Relaxed structures: MnPt2Sn4

In MnPt2Sn4, one Pt atom in 8 was replaced by Co or Au. All runs used one cell of 28 atoms, in which the atoms and the lattice relaxed.

MnPt2Sn4 (R-3m), spin-polarized, relaxed in r2SCAN+rVV10:
{"group": "R-3m", "cell": {"a": 4.348, "c": 27.287}, "sites": [["Mn", "3a", 0, 0, 0], ["Pt", "6c", 0, 0, 0.0964], ["Sn", "6c", 0, 0, 0.201], ["Sn", "6c", 0, 0, 0.384]]}

Co substituting for Pt in MnPt2Sn4 (R-3m), 1 in 8, spin-polarized, relaxed in r2SCAN:
{"group": "R3m", "cell": {"a": 8.681, "c": 27.355}, "sites": [["Co", "3a", 0, 0, 0.096], ["Mn", "3a", 0, 0, 0.0024], ["Mn", "9b", 0.1685, 0.337, 0.3338], ["Pt", "3a", 0, 0, 0.9037], ["Pt", "9b", 0.0009, 0.5004, 0.9038], ["Pt", "9b", 0.0013, 0.5006, 0.0967], ["Sn", "3a", 0, 0, 0.1985], ["Sn", "3a", 0, 0, 0.3846], ["Sn", "3a", 0, 0, 0.6156], ["Sn", "3a", 0, 0, 0.7989], ["Sn", "9b", 0.0014, 0.5007, 0.6159], ["Sn", "9b", 0.0022, 0.5011, 0.2001], ["Sn", "9b", 0.0132, 0.5066, 0.7973], ["Sn", "9b", 0.1721, 0.3442, 0.7192]]}

Co substituting for Pt in MnPt2Sn4 (R-3m), 1 in 8, spin-polarized, relaxed in PBEsol:
{"group": "R3m", "cell": {"a": 8.556, "c": 27.241}, "sites": [["Co", "3a", 0, 0, 0.9066], ["Mn", "3a", 0, 0, 0.9975], ["Mn", "9b", 0.0023, 0.5012, 0.9995], ["Pt", "3a", 0, 0, 0.095], ["Pt", "9b", 0.1671, 0.3341, 0.428], ["Pt", "9b", 0.1673, 0.3345, 0.238], ["Sn", "3a", 0, 0, 0.2006], ["Sn", "3a", 0, 0, 0.3805], ["Sn", "3a", 0, 0, 0.6189], ["Sn", "3a", 0, 0, 0.8011], ["Sn", "9b", 0.0097, 0.5048, 0.6177], ["Sn", "9b", 0.1677, 0.3354, 0.7137], ["Sn", "9b", 0.1682, 0.3363, 0.1336], ["Sn", "9b", 0.174, 0.3481, 0.5362]]}

Co substituting for Pt in MnPt2Sn4 (R-3m), 1 in 8, spin-polarized, relaxed in r2SCAN+rVV10:
{"group": "R3m", "cell": {"a": 8.635, "c": 27.256}, "sites": [["Co", "3a", 0, 0, 0.0959], ["Mn", "3a", 0, 0, 0.0023], ["Mn", "9b", 0.1685, 0.337, 0.3338], ["Pt", "3a", 0, 0, 0.9038], ["Pt", "9b", 0.001, 0.5005, 0.9039], ["Pt", "9b", 0.0013, 0.5007, 0.0966], ["Sn", "3a", 0, 0, 0.1984], ["Sn", "3a", 0, 0, 0.3841], ["Sn", "3a", 0, 0, 0.616], ["Sn", "3a", 0, 0, 0.7991], ["Sn", "9b", 0.0014, 0.5007, 0.6164], ["Sn", "9b", 0.0023, 0.5012, 0.2], ["Sn", "9b", 0.0134, 0.5067, 0.7974], ["Sn", "9b", 0.1721, 0.3442, 0.7188]]}

Au substituting for Pt in MnPt2Sn4 (R-3m), 1 in 8, spin-polarized, relaxed in r2SCAN:
{"group": "R3m", "cell": {"a": 8.78, "c": 27.423}, "sites": [["Au", "3a", 0, 0, 0.9039], ["Mn", "3a", 0, 0, 0.0006], ["Mn", "9b", 0.1689, 0.3377, 0.3337], ["Pt", "3a", 0, 0, 0.0966], ["Pt", "9b", 0.0006, 0.5003, 0.0964], ["Pt", "9b", 0.0013, 0.5006, 0.9036], ["Sn", "3a", 0, 0, 0.2008], ["Sn", "3a", 0, 0, 0.3837], ["Sn", "3a", 0, 0, 0.6152], ["Sn", "3a", 0, 0, 0.7971], ["Sn", "9b", 0.0006, 0.5003, 0.7983], ["Sn", "9b", 0.0063, 0.5032, 0.2004], ["Sn", "9b", 0.167, 0.334, 0.7179], ["Sn", "9b", 0.1709, 0.3418, 0.9505]]}

Au substituting for Pt in MnPt2Sn4 (R-3m), 1 in 8, spin-polarized, relaxed in PBEsol:
{"group": "R3m", "cell": {"a": 8.631, "c": 27.408}, "sites": [["Au", "3a", 0, 0, 0.095], ["Mn", "3a", 0, 0, 0.9998], ["Mn", "9b", 0.0036, 0.5018, 0.9996], ["Pt", "3a", 0, 0, 0.9053], ["Pt", "9b", 0.1669, 0.3339, 0.2387], ["Pt", "9b", 0.1673, 0.3346, 0.4278], ["Sn", "3a", 0, 0, 0.2025], ["Sn", "3a", 0, 0, 0.3804], ["Sn", "3a", 0, 0, 0.6207], ["Sn", "3a", 0, 0, 0.7992], ["Sn", "9b", 0.0007, 0.5003, 0.6197], ["Sn", "9b", 0.007, 0.5035, 0.3784], ["Sn", "9b", 0.1671, 0.3342, 0.5348], ["Sn", "9b", 0.1701, 0.3401, 0.1334]]}

Au substituting for Pt in MnPt2Sn4 (R-3m), 1 in 8, spin-polarized, relaxed in r2SCAN+rVV10:
{"group": "R3m", "cell": {"a": 8.728, "c": 27.341}, "sites": [["Au", "3a", 0, 0, 0.096], ["Mn", "3a", 0, 0, 0.9995], ["Mn", "9b", 0.0043, 0.5021, 0.9997], ["Pt", "3a", 0, 0, 0.9036], ["Pt", "9b", 0.167, 0.3339, 0.2371], ["Pt", "9b", 0.1673, 0.3346, 0.4296], ["Sn", "3a", 0, 0, 0.2027], ["Sn", "3a", 0, 0, 0.3843], ["Sn", "3a", 0, 0, 0.6168], ["Sn", "3a", 0, 0, 0.7994], ["Sn", "9b", 0.0006, 0.5003, 0.6159], ["Sn", "9b", 0.0079, 0.504, 0.3824], ["Sn", "9b", 0.167, 0.334, 0.5349], ["Sn", "9b", 0.1697, 0.3394, 0.1331]]}
